Computed properties of NaBiF2I2 (P4mm)

This crystal was modelled from NaBiF2Cl2 (P4mm; itself made from CaFCl by substitution) by replacing Cl by I.

How was it computed?
The geometry is from PBE (Quantum ESPRESSO, 45 Ry cutoff) under symmetry constraints. Single-point runs followed with the hybrid PBE0 (VASP). Values from the machine-learned potential SevenNet-l3i5 follow a separate relaxation.

Computing times, on virtual CPUs of a shared server
Method | k-points | One run
PBE (Quantum ESPRESSO) | 6×6×4 | 2.5 min on 1 CPU
revTPSS (VASP) | 6×6×4 | not given
PBE0 (VASP) | 4×4×2 | not given
SevenNet-l3i5 | n/a | under 1 s on 1 CPU
One run is the wall time to compute the 6-atom cell from scratch, at fixed geometry with those k-points, plus any analysis of its bands, orbitals and charges, which differs between methods.

An atom moved by 0.9 Å as the cell relaxed, so its bonds may not be those that it was built with. A machine-learned potential finds that this structure, once disturbed, distorts and gains at least 40 meV per atom. Spin-orbit coupling is left out of the properties listed below, though the crystal holds Bi and I. The formation energy's elemental references include the I2 molecule.

Where are the atoms?
data_NaBiF2I2
_symmetry_space_group_name_H-M 'P4mm'
_symmetry_Int_Tables_number 99
_cell_length_a 4.358
_cell_length_b 4.358
_cell_length_c 8.579
_cell_angle_alpha 90
_cell_angle_beta 90
_cell_angle_gamma 90
loop_
_atom_site_label
_atom_site_fract_x
_atom_site_fract_y
_atom_site_fract_z
F1 0 0.5 0.0075
Na1 0.5 0.5 0.8345
I1 0.5 0.5 0.3193
I2 0 0 0.7258
Bi1 0 0 0.1054

What does the calculation predict?
Property | Method and value
Band gap (eV) | PBE gives 1.47, PBE0 gives 2.91
Formation energy (eV/atom) | PBE gives −1.595, SevenNet-l3i5 gives −1.621
Volume per atom (Å³) | PBE gives 27.16, SevenNet-l3i5 gives 27.83
Harmonic-mean electron mass (m_e) | PBE gives 0.318

In PBE the gap is indirect; the valence edge is mainly I p; the conduction edge is mainly Bi p and I p. PBE+D3 in the program VASP disagrees on the volume per atom, giving 25.09 Å³.

What is known of its stability?
At 0 K, SevenNet-l3i5 finds it unstable, with imaginary vibration at the zone centre (down to 46i cm⁻¹).